Relaxed structures: MgTe

The amount of Be in MgTe was varied, by putting it in place of one Mg atom in cells of 36, 16 and 8 atoms. In each cell the atoms and the lattice relaxed.

Be substituting for Mg in MgTe (P63/mmc), 5.56% Be, relaxed in HSE06 (VASP):
36
Lattice="6.2864 3.6382 -6.8175 6.3317 -3.6556 6.85 -0.0076 -7.2633 -6.8175" pbc="T T T"
Mg 6.371 -3.679 -10.273
Te 2.185 -6.068 -8.623
Te 4.241 -2.449 -8.595
Te 6.347 1.14 -8.623
Te 6.291 -6.076 -8.517
Te 10.537 -6.084 -8.482
Te 8.407 -2.412 -8.517
Mg 2.155 -3.684 -6.912
Mg 4.267 -0.025 -6.912
Mg 6.309 -3.643 -6.832
Be 11.473 -6.624 -6.392
Te 8.423 -4.864 -5.121
Te 4.208 -4.849 -5.111
Te 6.303 -1.221 -5.111
Mg 4.238 -7.266 -3.405
Mg 8.462 -7.339 -3.42
Mg 6.346 -3.664 -3.395
Mg 10.587 -3.66 -3.42
Mg 2.201 -3.612 -3.36
Mg 4.228 -0.101 -3.36
Mg 8.41 -0.038 -3.405
Te 6.347 -6.082 -1.704
Te 4.262 -2.461 -1.653
Te 8.44 -2.457 -1.704
Mg 4.188 -7.167 -0.005
Mg 2.096 -3.583 0.026
Mg 4.15 -0.025 0.026
Mg 8.3 -0.044 -0.005
Mg 6.366 -3.676 0.055
Te 6.321 -8.559 1.603
Te 10.572 -1.196 1.603
Te 4.254 -4.852 1.742
Te 8.487 -4.901 1.681
Te 6.329 -1.259 1.742
Te 2.174 -1.256 1.813
Mg 6.427 -3.712 3.554

Be substituting for Mg in MgTe (P63/mmc), 5.56% Be, relaxed in PBEsol (VASP):
36
Lattice="6.2676 3.6253 -6.7902 6.3075 -3.6416 6.8183 -0.0058 -7.2405 -6.7902" pbc="T T T"
Mg 6.346 -3.665 -10.225
Te 2.162 -6.054 -8.573
Te 4.229 -2.443 -8.562
Te 6.324 1.154 -8.573
Te 6.272 -6.056 -8.482
Te 10.503 -6.065 -8.451
Te 8.38 -2.405 -8.482
Mg 2.152 -3.669 -6.883
Mg 4.253 -0.031 -6.883
Mg 6.292 -3.634 -6.802
Be 11.491 -6.635 -6.384
Te 4.196 -4.833 -5.093
Te 8.398 -4.85 -5.096
Te 6.283 -1.219 -5.093
Mg 8.43 -7.315 -3.406
Mg 4.218 -7.24 -3.392
Mg 2.175 -3.605 -3.356
Mg 6.318 -3.648 -3.385
Mg 10.549 -3.644 -3.406
Mg 4.209 -0.082 -3.356
Mg 8.379 -0.034 -3.392
Te 6.325 -6.063 -1.699
Te 4.243 -2.45 -1.654
Te 8.413 -2.447 -1.699
Mg 4.18 -7.162 -0.004
Mg 6.338 -3.66 0.04
Mg 2.093 -3.576 0.022
Mg 4.142 -0.026 0.022
Mg 8.292 -0.04 -0.004
Te 6.313 -8.527 1.601
Te 10.541 -1.204 1.601
Te 8.452 -4.88 1.67
Te 4.237 -4.833 1.731
Te 6.303 -1.254 1.731
Te 2.155 -1.245 1.795
Mg 6.393 -3.692 3.513

Be substituting for Mg in MgTe (P63/mmc), 5.56% Be, relaxed in r2SCAN (VASP):
36
Lattice="6.3089 3.6488 -6.8404 6.3512 -3.6669 6.8698 -0.0055 -7.2881 -6.8404" pbc="T T T"
Mg 6.399 -3.695 -10.31
Te 2.198 -6.088 -8.652
Te 6.37 1.14 -8.652
Te 4.256 -2.458 -8.621
Te 6.318 -6.097 -8.55
Te 10.575 -6.106 -8.511
Te 8.439 -2.424 -8.55
Mg 2.162 -3.699 -6.935
Mg 6.331 -3.656 -6.858
Mg 4.284 -0.025 -6.935
Be 11.514 -6.648 -6.415
Te 4.223 -4.866 -5.131
Te 8.448 -4.878 -5.139
Te 6.325 -1.226 -5.131
Mg 8.49 -7.362 -3.432
Mg 4.255 -7.291 -3.421
Mg 6.367 -3.677 -3.409
Mg 10.62 -3.673 -3.432
Mg 2.21 -3.625 -3.371
Mg 4.243 -0.103 -3.371
Mg 8.44 -0.04 -3.421
Te 6.368 -6.103 -1.711
Te 4.275 -2.469 -1.662
Te 8.468 -2.464 -1.711
Mg 4.201 -7.189 -0.008
Mg 2.101 -3.594 0.024
Mg 4.162 -0.024 0.024
Mg 8.326 -0.045 -0.008
Mg 6.387 -3.688 0.054
Te 6.341 -8.588 1.609
Te 10.607 -1.198 1.609
Te 4.268 -4.871 1.744
Te 8.514 -4.916 1.687
Te 6.352 -1.262 1.744
Te 2.184 -1.262 1.814
Mg 6.451 -3.725 3.568

Be substituting for Mg in MgTe (P63/mmc), 12.5% Be, relaxed in HSE06 (VASP):
16
Lattice="-4.1616 -0.0106 6.8113 4.2771 -0.0314 6.8822 -4.2373 7.2889 -0.0578" pbc="T T T"
Mg -0.058 0.101 3.331
Mg -2.335 3.7 3.276
Te 2.065 1.221 5.025
Te -4.22 4.872 5.102
Te -2.116 1.215 5.273
Te -0.067 4.932 5.31
Be -7.267 6.635 6.353
Mg 2.138 3.462 6.836
Mg 0.246 -0.001 6.88
Mg -2.239 3.715 6.982
Te -0.056 2.423 8.547
Te -6.319 6.118 8.45
Te -4.349 2.511 8.635
Te -2.142 6.09 8.7
Mg -2.276 3.681 10.297
Mg 0.068 0.066 10.351

Be substituting for Mg in MgTe (P63/mmc), 12.5% Be, relaxed in PBEsol (VASP):
16
Lattice="-4.1535 -0.0075 6.7931 4.2411 -0.0324 6.847 -4.2188 7.2479 -0.0481" pbc="T T T"
Mg -0.04 0.081 3.341
Mg -2.298 3.66 3.305
Te 2.067 1.208 5.021
Te -4.228 4.855 5.081
Te -2.107 1.226 5.251
Te -0.105 4.898 5.27
Be -7.299 6.632 6.353
Mg 2.095 3.467 6.815
Mg 0.212 0.007 6.853
Mg -2.257 3.698 6.96
Te -6.299 6.076 8.425
Te -0.076 2.417 8.521
Te -4.336 2.472 8.592
Te -2.132 6.062 8.652
Mg 0.054 0.058 10.295
Mg -2.27 3.654 10.256

Be substituting for Mg in MgTe (P63/mmc), 12.5% Be, relaxed in r2SCAN (VASP):
16
Lattice="-4.1807 -0.0083 6.8434 4.2846 -0.0293 6.9073 -4.2508 7.3101 -0.0519" pbc="T T T"
Mg -0.066 0.103 3.34
Mg -2.341 3.713 3.294
Te 2.061 1.228 5.051
Te -4.234 4.886 5.13
Te -2.133 1.22 5.292
Te -0.066 4.947 5.328
Be -7.3 6.659 6.389
Mg 0.238 0.003 6.908
Mg 2.146 3.468 6.865
Mg -2.245 3.728 7.015
Te -6.355 6.14 8.496
Te -0.058 2.432 8.587
Te -4.364 2.525 8.676
Te -2.164 6.109 8.737
Mg -2.283 3.694 10.344
Mg 0.049 0.069 10.395

Be substituting for Mg in MgTe (P63/mmc), 25% Be, relaxed in HSE06 (VASP):
8
Lattice="4.0624 -0.1902 0.1966 -2.196 3.8035 0 0.6388 0.3688 13.3151" pbc="T T T"
Te 0.314 2.682 1.562
Mg 0.394 0.4 3.222
Te 2.302 1.564 5.064
Mg 0.22 0.38 6.644
Te 0.02 2.782 8.421
Mg 1.982 3.852 10.263
Te 2.241 1.259 11.923
Be -1.014 3.255 13.302

Be substituting for Mg in MgTe (P63/mmc), 25% Be, relaxed in PBEsol (VASP):
8
Lattice="4.0489 -0.1829 0.1953 -2.1829 3.7808 0 0.635 0.3666 13.2733" pbc="T T T"
Te 0.305 2.684 1.554
Mg 0.403 0.395 3.21
Te 2.313 1.556 5.048
Mg 0.228 0.361 6.624
Te 0.017 2.75 8.394
Mg 1.978 3.825 10.233
Te 2.227 1.273 11.888
Be -1.018 3.252 13.26

Be substituting for Mg in MgTe (P63/mmc), 25% Be, relaxed in r2SCAN (VASP):
8
Lattice="4.0803 -0.1845 0.195 -2.1999 3.8104 0 0.6334 0.3657 13.3831" pbc="T T T"
Te 0.327 2.698 1.58
Mg 0.39 0.404 3.245
Te 2.307 1.564 5.091
Mg 0.219 0.376 6.678
Te 0.026 2.787 8.46
Mg 1.989 3.867 10.307
Te 2.233 1.259 11.971
Be -1.018 3.248 13.37
